Relaxed structures: Pt2CuGa

The amount of Au in Pt2CuGa was varied, by putting it in place of one Pt atom in cells of 32, 16 and 8 atoms. In each cell the atoms and the lattice relaxed.

Pt2CuGa (P4/mmm), relaxed in r2SCAN+SOC:
{"group": "P4/mmm", "cell": {"a": 3.959, "c": 3.556}, "sites": [["Cu", "1a", 0, 0, 0], ["Ga", "1c", 0.5, 0.5, 0], ["Pt", "2e", 0, 0.5, 0.5]]}

Au substituting for Pt in Pt2CuGa (P4/mmm), 6.25% Au, relaxed in r2SCAN:
{"group": "Immm", "cell": {"a": 7.919, "b": 7.959, "c": 14.26}, "sites": [["Au", "2a", 0, 0, 0], ["Cu", "8m", 0.2488, 0, 0.3746], ["Cu", "8m", 0.2488, 0.5, 0.3746], ["Ga", "8l", 0, 0.249, 0.3754], ["Ga", "8l", 0, 0.258, 0.1277], ["Pt", "2b", 0, 0.5, 0.5], ["Pt", "2c", 0, 0, 0.5], ["Pt", "2d", 0, 0.5, 0], ["Pt", "4i", 0, 0, 0.2484], ["Pt", "4j", 0, 0.5, 0.2515], ["Pt", "8k", 0.25, 0.25, 0.25], ["Pt", "8n", 0.2489, 0.2502, 0]]}

Au substituting for Pt in Pt2CuGa (P4/mmm), 6.25% Au, relaxed in PBEsol:
{"group": "Immm", "cell": {"a": 7.873, "b": 7.909, "c": 14.247}, "sites": [["Au", "2b", 0, 0.5, 0.5], ["Cu", "8m", 0.2489, 0.5, 0.1254], ["Cu", "8m", 0.249, 0, 0.1254], ["Ga", "8l", 0, 0.2426, 0.3726], ["Ga", "8l", 0, 0.251, 0.1247], ["Pt", "2a", 0, 0, 0], ["Pt", "2c", 0, 0, 0.5], ["Pt", "2d", 0, 0.5, 0], ["Pt", "4i", 0, 0, 0.2485], ["Pt", "4j", 0, 0.5, 0.2514], ["Pt", "8k", 0.25, 0.25, 0.25], ["Pt", "8n", 0.2491, 0.2498, 0.5]]}

Au substituting for Pt in Pt2CuGa (P4/mmm), 6.25% Au, relaxed in HSE06:
{"group": "Immm", "cell": {"a": 7.948, "b": 7.992, "c": 14.208}, "sites": [["Au", "2b", 0, 0.5, 0.5], ["Cu", "8m", 0.249, 0.5, 0.1253], ["Cu", "8m", 0.2493, 0, 0.1254], ["Ga", "8l", 0, 0.2417, 0.372], ["Ga", "8l", 0, 0.251, 0.1244], ["Pt", "2a", 0, 0, 0], ["Pt", "2c", 0, 0, 0.5], ["Pt", "2d", 0, 0.5, 0], ["Pt", "4i", 0, 0, 0.2482], ["Pt", "4j", 0, 0.5, 0.2511], ["Pt", "8k", 0.25, 0.25, 0.25], ["Pt", "8n", 0.2487, 0.2498, 0.5]]}

Au substituting for Pt in Pt2CuGa (P4/mmm), 12.5% Au, relaxed in r2SCAN:
{"group": "Immm", "cell": {"a": 7.188, "b": 7.89, "c": 7.974}, "sites": [["Au", "2a", 0, 0, 0], ["Cu", "8n", 0.2489, 0.25, 0.5], ["Ga", "8m", 0.2445, 0.5, 0.243], ["Pt", "2b", 0, 0.5, 0.5], ["Pt", "2c", 0, 0, 0.5], ["Pt", "2d", 0, 0.5, 0], ["Pt", "8l", 0, 0.2483, 0.2508]]}

Au substituting for Pt in Pt2CuGa (P4/mmm), 12.5% Au, relaxed in PBEsol:
{"group": "Immm", "cell": {"a": 7.177, "b": 7.848, "c": 7.923}, "sites": [["Au", "2a", 0, 0, 0], ["Cu", "8n", 0.249, 0.25, 0.5], ["Ga", "8m", 0.245, 0.5, 0.2436], ["Pt", "2b", 0, 0.5, 0.5], ["Pt", "2c", 0, 0, 0.5], ["Pt", "2d", 0, 0.5, 0], ["Pt", "8l", 0, 0.2484, 0.2508]]}

Au substituting for Pt in Pt2CuGa (P4/mmm), 12.5% Au, relaxed in HSE06:
{"group": "Immm", "cell": {"a": 7.177, "b": 7.908, "c": 8.005}, "sites": [["Au", "2a", 0, 0, 0], ["Cu", "8n", 0.2489, 0.2502, 0.5], ["Ga", "8m", 0.244, 0.5, 0.2426], ["Pt", "2b", 0, 0.5, 0.5], ["Pt", "2c", 0, 0, 0.5], ["Pt", "2d", 0, 0.5, 0], ["Pt", "8l", 0, 0.2481, 0.2508]]}

Au substituting for Pt in Pt2CuGa (P4/mmm), 25% Au, relaxed in r2SCAN:
8
Lattice="4.0007 0 3.6414 0 3.9211 3.6414 0 -3.9211 3.6414" pbc="T T T"
Cu 0 0 0
Pt 0 -1.961 1.821
Pt 2 0 1.821
Au 0 1.961 1.821
Ga 2 -1.961 3.641
Cu 0 0 3.641
Ga 2 1.961 3.641
Pt 2 0 5.462

Au substituting for Pt in Pt2CuGa (P4/mmm), 25% Au, relaxed in PBEsol:
8
Lattice="3.9714 0 3.6353 0 3.9015 3.6353 0 -3.9015 3.6353" pbc="T T T"
Cu 0 0 0
Pt 0 -1.951 1.818
Pt 1.986 0 1.818
Au 0 1.951 1.818
Ga 1.986 -1.951 3.635
Cu 0 0 3.635
Ga 1.986 1.951 3.635
Pt 1.986 0 5.453

Au substituting for Pt in Pt2CuGa (P4/mmm), 25% Au, relaxed in r2SCAN+SOC:
8
Lattice="3.9886 0 3.6494 0 3.9145 3.6494 0 -3.9145 3.6494" pbc="T T T"
Cu 0 0 0
Pt 0 -1.957 1.825
Pt 1.994 0 1.825
Au 0 1.957 1.825
Ga 1.994 -1.957 3.649
Cu 0 0 3.649
Ga 1.994 1.957 3.649
Pt 1.994 0 5.474

Au substituting for Pt in Pt2CuGa (P4/mmm), 25% Au, relaxed in HSE06:
8
Lattice="4.0168 0 3.6446 0 3.9222 3.6446 0 -3.9222 3.6446" pbc="T T T"
Cu 0 0 0
Pt 0 -1.961 1.822
Pt 2.008 0 1.822
Au 0 1.961 1.822
Ga 2.008 -1.961 3.645
Cu 0 0 3.645
Ga 2.008 1.961 3.645
Pt 2.008 0 5.467
